Computed properties of KAgHgS2 (P1)

This crystal was modelled from KAgHgS2 (C2/m) by rearranging the Ag and Hg atoms into a pattern of space group P1.

How was it computed?
The geometry is from PBEsol (VASP, 450 eV cutoff). Single-point runs followed with the hybrid HSE06 (VASP).

Computing times, on virtual CPUs of a shared Intel Xeon server
Method | k-points | One run
PBEsol (VASP) | 3×3×3 | not given
r2SCAN (GPAW) | 3×3×3 | 9.5 min on 8 CPUs
MGGAC (VASP) | 3×3×3 | not given
HSE03 (VASP) | 2×2×2 | not given
HSE06 (VASP) | 2×2×2 | not given
One run is the wall time to compute the 20-atom cell from scratch, at fixed geometry with those k-points, plus any analysis of its bands, orbitals and charges, which differs between methods.

Spin-orbit coupling is left out of the properties listed below, though the crystal holds Hg. The formation energy's elemental references include the S8 molecule.

Where are the atoms?
The crystal is triclinic (P1). Its primitive cell in POSCAR format:
KAgHgS2
1.0
2.2517 -7.0699 1.9445
-0.0455 0.1421 8.348
-8.9749 0.0813 -4.1199
S K Ag Hg
8 4 4 4
Direct
0.7266 0.664 0.174
0.7384 0.1768 0.1973
0.2572 0.3216 0.8013
0.2728 0.8479 0.8265
0.2586 0.8486 0.3734
0.2704 0.3776 0.4015
0.7154 0.1274 0.6106
0.7479 0.6357 0.6104
0.6085 0.0059 0.8254
0.5923 0.5149 0.8115
0.4054 0.9865 0.1888
0.4031 0.4855 0.177
0.7767 0.8086 0.4618
0.23 0.7128 0.5413
0.0564 0.0634 0.7179
0.9179 0.922 0.2698
0.7268 0.3089 0.4718
0.2696 0.163 0.5272
0.0905 0.5944 0.7479
0.9355 0.4344 0.2644

What is known of its stability?
At 0 K, the machine-learned potential SevenNet-0 finds no imaginary vibration in a supercell of 80 atoms. In PBEsol another ordering, of space group P-1, lies 6 meV/atom lower.

What does the calculation predict?
Method | Band gap (eV) | Formation energy (eV/atom) | Volume per atom (Å³)
PBEsol | 0.60 | −0.479 | 26.53
HSE06 | 1.55 | n/a | n/a

In PBEsol the gap is direct in this ordered cell; the valence edge is mainly S p and Ag d. The machine-learned potential SevenNet-0 disagrees on the volume per atom, giving 28.69 Å³.